Ti2SiGe (P21/m)

The starting structure is that of TiSi (Pmm2), with 1/2 of the Si replaced by Ge in one ordered arrangement.

Method
We optimised the atoms and lattice with plane-wave PBEsol, keeping the symmetry. For comparison we relaxed it with the machine-learned potential PET-MAD-S 1.6.

Computing times, on virtual CPUs of a shared Intel Xeon (Granite Rapids) server
Method | k-points | One run
PBEsol | 7×9×3 | 91 s on 2 CPUs
r2SCAN | 7×9×3 | 5.7 min on 1 CPU
PET-MAD-S 1.6 | n/a | under 1 s on 1 CPU
One run is the wall time to compute the 16-atom cell from scratch, at fixed geometry with those k-points, plus any analysis of its bands, orbitals and charges, which differs between methods.

The density of states is a broadened average over interpolated bands, and can be 20% or more from the value at the Fermi level itself.

Structure
Monoclinic, P21/m (No. 11), with a = 5.022 Å, b = 3.633 Å, c = 13.417 Å, β = 100.4°
Si 2e (0.867, 1/4, 0.0221), 2e (0.785, 1/4, 0.2690)
Ti 2e (0.057, 1/4, 0.8420), 2e (0.415, 1/4, 0.0828), 2e (0.288, 1/4, 0.3368), 2e (0.177, 1/4, 0.5951)
Ge 2e (0.454, 3/4, 0.2239), 2e (0.675, 1/4, 0.5226)

Stability
At 0 K, PBEsol finds no imaginary vibration at the zone centre.

Properties
Property | PBEsol | PET-MAD-S 1.6
Formation energy (eV/atom) | −0.761 | −0.711
Volume per atom (Å³) | 15.05 | 15.41
Bulk modulus (GPa) | n/a | 130
Density of states within 0.4 eV of E_F (states/eV per atom) | 0.45 | n/a
Highest phonon at Γ (cm⁻¹) | 455 | 439

It has no band gap in PBEsol, and the states at the Fermi level are mainly Ti d.